Crystal record: Rb6Se5O (P3)

This crystal was modelled from Na6S5O (P3; itself made from NaS by substitution) by replacing Na by Rb, then replacing S by Se.

We optimised the atoms and lattice with plane-wave PBEsol in Quantum ESPRESSO, keeping the symmetry. We then ran the hybrid HSE06@PBE (GPAW) on the result. For comparison we relaxed it with the machine-learned potential MACE-MPA-0.

Computing times, on virtual CPUs of a shared server
Method | k-points | One run
PBEsol (Quantum ESPRESSO) | 4×4×5 | 1.9 min on 6 CPUs
HSE06@PBE (GPAW) | 2×2×3 | not given
MACE-MPA-0 | n/a | under 1 s on 1 CPU
One run is the wall time to compute the 12-atom cell from scratch, at fixed geometry with those k-points, plus any analysis of its bands, orbitals and charges, which differs between methods.

The HSE06@PBE k-mesh misses a band edge, which was reached by a step of 0.51 eV along the PBEsol bands.

The crystal is trigonal, P3 (No. 143), with a = 9.054 Å, c = 6.207 Å. Its sites are O 1b (1/3, 2/3, 0.961); Rb 3d (0.0372, 0.3510, 0.978), 3d (0.6654, 0.0202, 0.477); Se 1a (0, 0, 0.283), 1a (0, 0, 0.673), 1b (1/3, 2/3, 0.258), 1c (2/3, 1/3, 0.785), 1c (2/3, 1/3, 0.172).

At 0 K, MACE-MPA-0 finds no imaginary vibration in a supercell of 24 atoms.

Band gap (eV): PBEsol gives 0.72, HSE06@PBE gives 2.00
Formation energy (eV/atom): PBEsol gives −0.936, MACE-MPA-0 gives −0.969
Volume per atom (Å³): PBEsol gives 36.72, MACE-MPA-0 gives 39.32
Bulk modulus (GPa): MACE-MPA-0 gives 12
Harmonic-mean electron mass (m_e): PBEsol gives 0.473

In PBEsol the gap is nearly direct; the valence edge is mainly Se p and O p. mBJ in the program VASP has no result, as it failed a test of convergence.